Relaxed structures: SnS2

A second layer was laid on a sheet of SnS2, in different stackings. The atoms and the in-plane lattice relaxed, and the threefold axis kept the layers from sliding.

A sheet of SnS2, relaxed in PBE+D3(BJ) (GPAW):
3
Lattice="3.6579 0 0 -1.829 3.1678 0 0 0 15.9533" pbc="T T F"
S 1.829 1.056 6.493
Sn 0 0 7.977
S 0 2.112 9.46

A sheet of SnS2, two layers, parallel, S over S, relaxed in PBE+D3(BJ) (GPAW):
6
Lattice="3.6539 0 0 -1.827 3.1644 0 0 0 22.6172" pbc="T T F"
S 0 2.11 6.528
Sn 1.827 1.055 8.013
S 0 0 9.497
S 0 0 13.12
Sn 0 2.11 14.604
S 1.827 1.055 16.089

A sheet of SnS2, two layers, parallel, S over Sn, relaxed in PBE+D3(BJ) (GPAW):
6
Lattice="3.6592 0 0 -1.8296 3.169 0 0 0 21.9172" pbc="T T F"
S 0 2.113 6.506
Sn 1.83 1.056 7.988
S 0 0 9.467
S 1.83 1.056 12.45
Sn 0 0 13.929
S 0 2.113 15.411

A sheet of SnS2, two layers, turned 180°, S over S, relaxed in PBE+D3(BJ) (GPAW):
6
Lattice="3.6541 0 0 -1.8271 3.1646 0 0 0 22.6172" pbc="T T F"
S 0 2.11 6.519
Sn 1.827 1.055 8.003
S 0 0 9.487
S 0 0 13.13
Sn 1.827 1.055 14.614
S 0 2.11 16.098
